Monoclinic Cs4K2Mn2O5 from first principles

The starting structure is that of Cs6Fe2O5 (C2/m), with Fe replaced by Mn, and the Cs on one of its sites replaced by K.

VASP relaxed the atoms and the lattice in PBE+U, with PBE PAW potentials (O, K_sv, Mn_pv, Cs_sv), a 520 eV cutoff, Gaussian smearing of 0.05 eV, U = 3.9 eV on Mn d and 4×4×3 k-points along the computed cell's own vectors. r2SCAN was run once at that geometry, with no U, from the same starting spins. The spins are collinear and spin–orbit coupling is left out, so no moment has an orbital part. An atom's moment is the part within a sphere round it, so the atoms' moments needn't add up to the cell's. In a test, such moments on V to Ni lay typically 0.2 to 0.4 μB from measured ordered moments. In a test, a search of spin orders like the one below ended with antiparallel spins for three in four known antiferromagnets, and with parallel ones for seven in eight ferromagnets.

Computing times, on virtual CPUs of a shared Intel Xeon server
Method | k-points | Work | Runs | Total CPU time
PBE+U (VASP) | 4×4×3 | 1 cell of 13 atoms, relaxed | 8 | 2.4 h
r2SCAN (VASP) | 4×4×3 | 1 cell of 13 atoms, fixed geometry | 1 | 28 min
A total includes any relaxation, mostly from another method's geometry, and further runs for band edges, spin states, other properties or references, whose cells and meshes can differ.

The PBE+U formation energy is against the pure elements, each relaxed by the same method but with no U on Mn. It includes the fitted corrections of Wang et al. (2021) that the Materials Project uses: −0.687 eV for each O and −1.668 eV for each Mn. In a test on known compounds, such values lay typically 0.05 eV per atom from measured enthalpies, and over 0.18 in one case of ten. It doesn't show whether the crystal is stable against other compounds.

Property | Method and value
Net spin moment of the 13-atom cell | PBE+U gives 0.00 μB, r2SCAN gives 0.00 μB
Formation energy | PBE+U gives −1.505 eV/atom
Volume | PBE+U gives 25.22 Å³ per atom

In PBE+U the state given has antiparallel spins that cancel, and a gap at the computed k-points. Its spins started with sizes of 5 μB on Mn. The crystal was first relaxed from a start with parallel spins, and two other patterns of signs were then tried at that geometry. The lower lay 24 meV per atom of Mn below the first state, so it was relaxed in its turn and is the one given. The first had parallel spins, with a net moment of 10.00 μB for this cell. An order that wasn't tried may lie lower. The relaxation kept the symmetry of the atoms and their starting spins. Any distortions of under 0.02 Å were then averaged out.

The crystal is monoclinic (C2/m). Its 13-atom cell in fractional coordinates:
a, b, c = 7.229, 7.229, 7.231 Å; α, β, γ = 90.02°, 90.02°, 119.8°
O 0 0 0.5
O 0.4226 0.1485 0.7997
O 0.8515 0.5774 0.2003
O 0.5774 0.8515 0.2003
O 0.1485 0.4226 0.7997
K 0.2324 0.7676 0
K 0.7676 0.2324 0
Mn 0.8054 0.8054 0.2994
Mn 0.1946 0.1946 0.7006
Cs 0.6753 0.6753 0.8214
Cs 0.3247 0.3247 0.1786
Cs 0.7608 0.2392 0.5
Cs 0.2392 0.7608 0.5

Spin moments in μB, in the same order of atoms:
PBE+U: 0.00 −0.02 0.02 0.02 −0.02 0.00 0.00 4.42 −4.42 0.00 0.00 0.00 0.00
r2SCAN: 0.00 −0.06 0.06 0.06 −0.06 0.00 0.00 4.24 −4.24 0.00 0.00 0.00 0.00